Relaxed structures: Si3C2Ge

Hydrostatic pressure was applied to Si3C2Ge. The atoms and the lattice relaxed at each pressure.

Si3C2Ge (P3m1), unstable to distortion according to a learned potential, relaxed in PBEsol (Quantum ESPRESSO):
{"group": "P3m1", "cell": {"a": 3.181, "c": 8.783}, "sites": [["C", "1b", "1/3", "2/3", 0.3577], ["C", "1c", "2/3", "1/3", 0.6412], ["Ge", "1a", 0, 0, 0.9797], ["Si", "1a", 0, 0, 0.7048], ["Si", "1b", "1/3", "2/3", 0.143], ["Si", "1c", "2/3", "1/3", 0.4235]]}

Si3C2Ge (P3m1), at 2 GPa, relaxed in PBEsol (Quantum ESPRESSO):
{"group": "P3m1", "cell": {"a": 3.166, "c": 8.752}, "sites": [["C", "1b", "1/3", "2/3", 0.3578], ["C", "1c", "2/3", "1/3", 0.6413], ["Ge", "1a", 0, 0, 0.9792], ["Si", "1a", 0, 0, 0.705], ["Si", "1b", "1/3", "2/3", 0.1431], ["Si", "1c", "2/3", "1/3", 0.4236]]}

Si3C2Ge (P3m1), at 4 GPa, relaxed in PBEsol (Quantum ESPRESSO):
{"group": "P3m1", "cell": {"a": 3.151, "c": 8.727}, "sites": [["C", "1b", "1/3", "2/3", 0.3578], ["C", "1c", "2/3", "1/3", 0.6414], ["Ge", "1a", 0, 0, 0.9785], ["Si", "1a", 0, 0, 0.7052], ["Si", "1b", "1/3", "2/3", 0.1433], ["Si", "1c", "2/3", "1/3", 0.4237]]}

Si3C2Ge (P3m1), at 8 GPa, relaxed in PBEsol (Quantum ESPRESSO):
{"group": "P3m1", "cell": {"a": 2.976, "c": 9.609}, "sites": [["C", "1b", "1/3", "2/3", 0.3691], ["C", "1c", "2/3", "1/3", 0.6291], ["Ge", "1a", 0, 0, 0.9493], ["Si", "1a", 0, 0, 0.6958], ["Si", "1b", "1/3", "2/3", 0.1726], ["Si", "1c", "2/3", "1/3", 0.4341]]}
